La2Ni (C2/m)

The starting structure is a calculated one from the Alexandria database (agm003203843).

PBEsol: plane-wave DFT (our DFT code), gave the structure
HSE06: hybrid DFT (our DFT code), at the PBEsol geometry
PET-OMat-S: machine-learned potential, relaxed for itself
r2SCAN: meta-GGA DFT (our DFT code), relaxed for itself

Computing times, on virtual CPUs of a shared AMD EPYC server
Method | k-points | One run
PBEsol (our DFT code) | 11×11×11 | 1.7 min on 2 CPUs
TM (VASP) | 11×11×11 | not given
r2SCAN (our DFT code) | 11×11×11 | 1.8 min on 2 CPUs
HSE06 (our DFT code) | 10×10×10 | 2.4 min on 16 CPUs
HISS (our DFT code) | 10×10×10 | 1.7 min on 16 CPUs
PET-OMat-S | n/a | under 1 s on 1 CPU
One run is the wall time to compute the 6-atom cell from scratch, at fixed geometry with those k-points, plus any analysis of its bands, orbitals and charges, which differs between methods.

The properties listed below are for a state with no moment on Ni. HSE06 tends to make a metal's bands too wide and its moments too large, so a GGA is often nearer to measurement. The density of states is a broadened average over interpolated bands, and can be 20% or more from the value at the Fermi level itself.

data_La2Ni
_symmetry_space_group_name_H-M 'C2/m'
_symmetry_Int_Tables_number 12
_cell_length_a 11.912
_cell_length_b 3.755
_cell_length_c 8.733
_cell_angle_alpha 90
_cell_angle_beta 127.35
_cell_angle_gamma 90
loop_
_atom_site_label
_atom_site_fract_x
_atom_site_fract_y
_atom_site_fract_z
Ni1 0.3725 0 0.3502
La1 0.0731 0 0.3629
La2 0.6791 0 0.0904

Property | PBEsol | HSE06 | PET-OMat-S | r2SCAN
Formation energy (eV/atom) | −0.202 | n/a | −0.230 | −0.193
Volume per atom (Å³) | 25.88 | n/a | 27.69 | 28.07
Bulk modulus (GPa) | 35 | n/a | 29 | 30
Density of states at E_F (states/eV per atom) | 1.20 | 0.92 | n/a | 1.06
Shear modulus (GPa) | 15 | n/a | 10 | 12
Debye temperature from elasticity (K) | 163 | n/a | 137 | 148
Highest phonon at Γ (cm⁻¹) | 167 | n/a | 146 | 122

It has no band gap in PBEsol. It has none in HSE06 or HISS either.

At 0 K, PBEsol finds no imaginary vibration at the zone centre.